Relaxed structures: Na2MgC2O6

In Na2MgC2O6, every Na atom was replaced by Li, K or Ag. Each began in the structure of Na2MgC2O6, and the atoms and the lattice relaxed within its symmetry.

Na2MgC2O6 (R-3), relaxed in rSCAN (VASP):
{"group": "R-3", "cell": {"a": 4.913, "c": 16.126}, "sites": [["C", "6c", 0, 0, 0.4096], ["Mg", "3a", 0, 0, 0], ["Na", "6c", 0, 0, 0.1965], ["O", "18f", 0.0423, 0.4486, 0.2557]]}

Li2MgC2O6 (R-3), unstable to distortion according to a learned potential, relaxed in r2SCAN (VASP):
{"group": "R-3", "cell": {"a": 4.679, "c": 15.677}, "sites": [["C", "6c", 0, 0, 0.413], ["Li", "6c", 0, 0, 0.2004], ["Mg", "3a", 0, 0, 0], ["O", "18f", 0.0249, 0.7373, 0.5859]]}

Li2MgC2O6 (R-3), unstable to distortion according to a learned potential, relaxed in rSCAN (VASP):
{"group": "R-3", "cell": {"a": 4.672, "c": 15.626}, "sites": [["C", "6c", 0, 0, 0.4131], ["Li", "6c", 0, 0, 0.1996], ["Mg", "3a", 0, 0, 0], ["O", "18f", 0.0255, 0.2877, 0.5859]]}

K2MgC2O6 (R-3m), relaxed in rSCAN (VASP):
{"group": "R-3m", "cell": {"a": 5.145, "c": 17.06}, "sites": [["C", "6c", 0, 0, 0.4039], ["K", "6c", 0, 0, 0.2101], ["Mg", "3a", 0, 0, 0], ["O", "18h", 0.0437, 0.5218, 0.2614]]}

Ag2MgC2O6 (R-3), relaxed in r2SCAN (VASP):
{"group": "R-3", "cell": {"a": 4.973, "c": 16.969}, "sites": [["Ag", "6c", 0, 0, 0.1973], ["C", "6c", 0, 0, 0.4041], ["Mg", "3a", 0, 0, 0], ["O", "18f", 0.0459, 0.5967, 0.2615]]}

Ag2MgC2O6 (R-3), relaxed in rSCAN (VASP):
{"group": "R-3", "cell": {"a": 4.965, "c": 16.916}, "sites": [["Ag", "6c", 0, 0, 0.1973], ["C", "6c", 0, 0, 0.404], ["Mg", "3a", 0, 0, 0], ["O", "18f", 0.046, 0.4492, 0.2615]]}

Ag2MgC2O6 (R-3), held on the lattice of Na2MgC2O6, relaxed in r2SCAN (VASP):
{"group": "R-3", "cell": {"a": 4.932, "c": 16.156}, "sites": [["Ag", "6c", 0, 0, 0.1989], ["C", "6c", 0, 0, 0.4048], ["Mg", "3a", 0, 0, 0], ["O", "18f", 0.044, 0.5938, 0.2605]]}

Ag2MgC2O6 (R-3), held on the lattice of Na2MgC2O6, relaxed in rSCAN (VASP):
{"group": "R-3", "cell": {"a": 4.919, "c": 16.121}, "sites": [["Ag", "6c", 0, 0, 0.1986], ["C", "6c", 0, 0, 0.4046], ["Mg", "3a", 0, 0, 0], ["O", "18f", 0.0441, 0.5946, 0.2607]]}
